Relaxed structures: In2AlAs3

In In2AlAs3, every As atom was replaced by P or Sb. Each began in the structure of In2AlAs3, and the atoms and the lattice relaxed within its symmetry.

In2AlAs3 (I-4m2), relaxed in PBE (SIESTA):
{"group": "I-4m2", "cell": {"a": 4.284, "c": 18.175}, "sites": [["Al", "2c", 0, 0.5, 0.25], ["As", "2a", 0, 0, 0], ["As", "4e", 0, 0, 0.324], ["In", "4f", 0, 0.5, 0.5875]]}

In2AlP3 (I-4m2), held on the lattice of In2AlAs3, relaxed in PBEsol (VASP):
{"group": "I-4m2", "cell": {"a": 4.21, "c": 17.818}, "sites": [["Al", "2c", 0, 0.5, 0.25], ["In", "4f", 0, 0.5, 0.5873], ["P", "2a", 0, 0, 0], ["P", "4e", 0, 0, 0.3244]]}
